Crystal record: WTiV2Se8 (C2/m)

This crystal was derived from WTiV2O8 (C2/m; itself made from VO2 by substitution) by replacing O by Se.

How was it computed?
PBE: plane-wave DFT (VASP), gave the structure
r2SCAN+rVV10: meta-GGA DFT (VASP), at the PBE geometry

Computing times, on virtual CPUs of a shared server
Method | k-points | One run
PBE (VASP) | 5×5×6 | 3.6 min on 16 CPUs
r2SCAN+rVV10 (VASP) | 5×5×6 | 18 min on 8 CPUs
One run is the wall time to compute the 12-atom cell from scratch, at fixed geometry with those k-points, plus any analysis of its bands, orbitals and charges, which differs between methods.

The density of states is a broadened average over interpolated bands, and can be 20% or more from the value at the Fermi level itself. The spins were started parallel, and another order may lie lower.

Where are the atoms?
The crystal is monoclinic, C2/m (No. 12), with a = 12.729 Å, b = 6.897 Å, c = 5.569 Å, β = 90.4°. Its sites are Se 4i (0.1788, 0, 0.221), 4i (0.6757, 0, 0.220), 8j (0.4257, 0.249, 0.285); Ti 2a (0, 0, 0); V 4f (1/4, 1/4, 1/2); W 2b (0, 1/2, 0).

What does the calculation predict?
Property | PBE | r2SCAN+rVV10
Formation energy (eV/atom) | −0.578 | n/a
Spin moment per atom (μB) | 0.29 | 0.31
Volume per atom (Å³) | 20.37 | n/a
Density of states within 0.4 eV of E_F (states/eV per atom) | 0.61 | 0.44

It has no band gap in PBE.